Relaxed structures: Cd2HgS2Te

In Cd2HgS2Te, every Hg atom was replaced by Mg or Pb. Each began in the structure of Cd2HgS2Te, and the atoms and the lattice relaxed within its symmetry.

Cd2HgS2Te (P3m1), relaxed in LDA (GPAW):
{"group": "P3m1", "cell": {"a": 4.228, "c": 10.375}, "sites": [["Cd", "1a", 0, 0, 0.0248], ["Cd", "1c", "2/3", "1/3", 0.3312], ["Hg", "1b", "1/3", "2/3", 0.6462], ["S", "1a", 0, 0, 0.2633], ["S", "1c", "2/3", "1/3", 0.5717], ["Te", "1b", "1/3", "2/3", 0.9128]]}

Cd2HgS2Te (P3m1), relaxed in MS1 (VASP):
{"group": "P3m1", "cell": {"a": 4.336, "c": 10.62}, "sites": [["Cd", "1a", 0, 0, 0.0216], ["Cd", "1c", "2/3", "1/3", 0.3326], ["Hg", "1b", "1/3", "2/3", 0.6496], ["S", "1a", 0, 0, 0.2611], ["S", "1c", "2/3", "1/3", 0.5733], ["Te", "1b", "1/3", "2/3", 0.9119]]}

Cd2HgS2Te (P3m1), relaxed in HSE06 (our DFT code):
{"group": "P3m1", "cell": {"a": 4.329, "c": 10.591}, "sites": [["Cd", "1a", 0, 0, 0.0227], ["Cd", "1c", "2/3", "1/3", 0.3319], ["Hg", "1b", "1/3", "2/3", 0.6488], ["S", "1a", 0, 0, 0.2619], ["S", "1c", "2/3", "1/3", 0.5722], ["Te", "1b", "1/3", "2/3", 0.9125]]}

Cd2HgS2Te (P3m1), relaxed in PBEsol+D3 (SIESTA):
{"group": "P3m1", "cell": {"a": 4.263, "c": 10.477}, "sites": [["Cd", "1a", 0, 0, 0.0272], ["Cd", "1c", "2/3", "1/3", 0.3316], ["Hg", "1b", "1/3", "2/3", 0.6426], ["S", "1a", 0, 0, 0.2654], ["S", "1c", "2/3", "1/3", 0.5719], ["Te", "1b", "1/3", "2/3", 0.9112]]}

Cd2MgS2Te (P3m1), relaxed in MS1 (VASP):
{"group": "P3m1", "cell": {"a": 4.272, "c": 10.562}, "sites": [["Cd", "1a", 0, 0, 0.0207], ["Cd", "1c", "2/3", "1/3", 0.3372], ["Mg", "1b", "1/3", "2/3", 0.641], ["S", "1a", 0, 0, 0.2627], ["S", "1c", "2/3", "1/3", 0.5813], ["Te", "1b", "1/3", "2/3", 0.9072]]}

Cd2MgS2Te (P3m1), relaxed in TPSSh (VASP):
{"group": "P3m1", "cell": {"a": 4.276, "c": 10.598}, "sites": [["Cd", "1a", 0, 0, 0.0224], ["Cd", "1c", "2/3", "1/3", 0.3374], ["Mg", "1b", "1/3", "2/3", 0.6406], ["S", "1a", 0, 0, 0.2634], ["S", "1c", "2/3", "1/3", 0.5807], ["Te", "1b", "1/3", "2/3", 0.9055]]}

Cd2MgS2Te (P3m1), relaxed in PBEsol+D3 (SIESTA):
{"group": "P3m1", "cell": {"a": 4.225, "c": 10.396}, "sites": [["Cd", "1a", 0, 0, 0.0249], ["Cd", "1c", "2/3", "1/3", 0.3355], ["Mg", "1b", "1/3", "2/3", 0.6384], ["S", "1a", 0, 0, 0.2656], ["S", "1c", "2/3", "1/3", 0.5796], ["Te", "1b", "1/3", "2/3", 0.906]]}

Cd2PbS2Te (P3m1), unstable to distortion according to a learned potential, relaxed in PBEsol (our DFT code):
{"group": "P3m1", "cell": {"a": 4.363, "c": 11.282}, "sites": [["Cd", "1a", 0, 0, 0.0386], ["Cd", "1c", "2/3", "1/3", 0.3173], ["Pb", "1b", "1/3", "2/3", 0.6487], ["S", "1a", 0, 0, 0.2636], ["S", "1c", "2/3", "1/3", 0.5441], ["Te", "1b", "1/3", "2/3", 0.9377]]}

Cd2PbS2Te (P3m1), unstable to distortion according to a learned potential, relaxed in LDA (GPAW):
{"group": "P3m1", "cell": {"a": 4.297, "c": 11.162}, "sites": [["Cd", "1a", 0, 0, 0.0389], ["Cd", "1c", "2/3", "1/3", 0.3167], ["Pb", "1b", "1/3", "2/3", 0.6496], ["S", "1a", 0, 0, 0.2633], ["S", "1c", "2/3", "1/3", 0.543], ["Te", "1b", "1/3", "2/3", 0.9384]]}

Cd2PbS2Te (P3m1), unstable to distortion according to a learned potential, relaxed in MS1 (VASP):
{"group": "P3m1", "cell": {"a": 4.421, "c": 11.398}, "sites": [["Cd", "1a", 0, 0, 0.0355], ["Cd", "1c", "2/3", "1/3", 0.3183], ["Pb", "1b", "1/3", "2/3", 0.6494], ["S", "1a", 0, 0, 0.2622], ["S", "1c", "2/3", "1/3", 0.5464], ["Te", "1b", "1/3", "2/3", 0.9382]]}

Cd2PbS2Te (P3m1), unstable to distortion according to a learned potential, relaxed in HSE06 (our DFT code):
{"group": "P3m1", "cell": {"a": 4.414, "c": 11.396}, "sites": [["Cd", "1a", 0, 0, 0.0376], ["Cd", "1c", "2/3", "1/3", 0.318], ["Pb", "1b", "1/3", "2/3", 0.6476], ["S", "1a", 0, 0, 0.2632], ["S", "1c", "2/3", "1/3", 0.5453], ["Te", "1b", "1/3", "2/3", 0.9383]]}

Cd2PbS2Te (P3m1), unstable to distortion according to a learned potential, relaxed in TPSSh (VASP):
{"group": "P3m1", "cell": {"a": 4.435, "c": 11.433}, "sites": [["Cd", "1a", 0, 0, 0.0371], ["Cd", "1c", "2/3", "1/3", 0.3177], ["Pb", "1b", "1/3", "2/3", 0.6479], ["S", "1a", 0, 0, 0.2633], ["S", "1c", "2/3", "1/3", 0.5456], ["Te", "1b", "1/3", "2/3", 0.9383]]}

Cd2PbS2Te (P3m1), unstable to distortion according to a learned potential, relaxed in PBEsol+D3 (SIESTA):
{"group": "P3m1", "cell": {"a": 4.363, "c": 11.209}, "sites": [["Cd", "1a", 0, 0, 0.0404], ["Cd", "1c", "2/3", "1/3", 0.3151], ["Pb", "1b", "1/3", "2/3", 0.6484], ["S", "1a", 0, 0, 0.2657], ["S", "1c", "2/3", "1/3", 0.5425], ["Te", "1b", "1/3", "2/3", 0.9379]]}

Cd2PbS2Te (P3m1), held on the lattice of Cd2HgS2Te, relaxed in r2SCAN (our DFT code):
{"group": "P3m1", "cell": {"a": 4.325, "c": 10.606}, "sites": [["Cd", "1a", 0, 0, 0.038], ["Cd", "1c", "2/3", "1/3", 0.3099], ["Pb", "1b", "1/3", "2/3", 0.6465], ["S", "1a", 0, 0, 0.2716], ["S", "1c", "2/3", "1/3", 0.5456], ["Te", "1b", "1/3", "2/3", 0.9384]]}

Cd2PbS2Te (P3m1), held on the lattice of Cd2HgS2Te, relaxed in PBEsol (our DFT code):
{"group": "P3m1", "cell": {"a": 4.281, "c": 10.515}, "sites": [["Cd", "1a", 0, 0, 0.0388], ["Cd", "1c", "2/3", "1/3", 0.3091], ["Pb", "1b", "1/3", "2/3", 0.647], ["S", "1a", 0, 0, 0.2723], ["S", "1c", "2/3", "1/3", 0.5449], ["Te", "1b", "1/3", "2/3", 0.9378]]}

Cd2PbS2Te (P3m1), held on the lattice of Cd2HgS2Te, relaxed in LDA (GPAW):
{"group": "P3m1", "cell": {"a": 4.228, "c": 10.375}, "sites": [["Cd", "1a", 0, 0, 0.0386], ["Cd", "1c", "2/3", "1/3", 0.3081], ["Pb", "1b", "1/3", "2/3", 0.6476], ["S", "1a", 0, 0, 0.2727], ["S", "1c", "2/3", "1/3", 0.5443], ["Te", "1b", "1/3", "2/3", 0.9387]]}

Cd2PbS2Te (P3m1), held on the lattice of Cd2HgS2Te, relaxed in MS1 (VASP):
{"group": "P3m1", "cell": {"a": 4.336, "c": 10.619}, "sites": [["Cd", "1a", 0, 0, 0.0346], ["Cd", "1c", "2/3", "1/3", 0.3124], ["Pb", "1b", "1/3", "2/3", 0.648], ["S", "1a", 0, 0, 0.269], ["S", "1c", "2/3", "1/3", 0.5483], ["Te", "1b", "1/3", "2/3", 0.9377]]}

Cd2PbS2Te (P3m1), held on the lattice of Cd2HgS2Te, relaxed in HSE06 (our DFT code):
{"group": "P3m1", "cell": {"a": 4.329, "c": 10.595}, "sites": [["Cd", "1a", 0, 0, 0.0368], ["Cd", "1c", "2/3", "1/3", 0.3114], ["Pb", "1b", "1/3", "2/3", 0.6463], ["S", "1a", 0, 0, 0.2705], ["S", "1c", "2/3", "1/3", 0.5471], ["Te", "1b", "1/3", "2/3", 0.938]]}

Cd2PbS2Te (P3m1), held on the lattice of Cd2HgS2Te, relaxed in TPSSh (VASP):
{"group": "P3m1", "cell": {"a": 4.355, "c": 10.645}, "sites": [["Cd", "1a", 0, 0, 0.0367], ["Cd", "1c", "2/3", "1/3", 0.3104], ["Pb", "1b", "1/3", "2/3", 0.6463], ["S", "1a", 0, 0, 0.2711], ["S", "1c", "2/3", "1/3", 0.5469], ["Te", "1b", "1/3", "2/3", 0.9386]]}

Cd2PbS2Te (P3m1), held on the lattice of Cd2HgS2Te, relaxed in PBEsol+D3 (SIESTA):
{"group": "P3m1", "cell": {"a": 4.263, "c": 10.478}, "sites": [["Cd", "1a", 0, 0, 0.0409], ["Cd", "1c", "2/3", "1/3", 0.3063], ["Pb", "1b", "1/3", "2/3", 0.6471], ["S", "1a", 0, 0, 0.2752], ["S", "1c", "2/3", "1/3", 0.5429], ["Te", "1b", "1/3", "2/3", 0.9376]]}
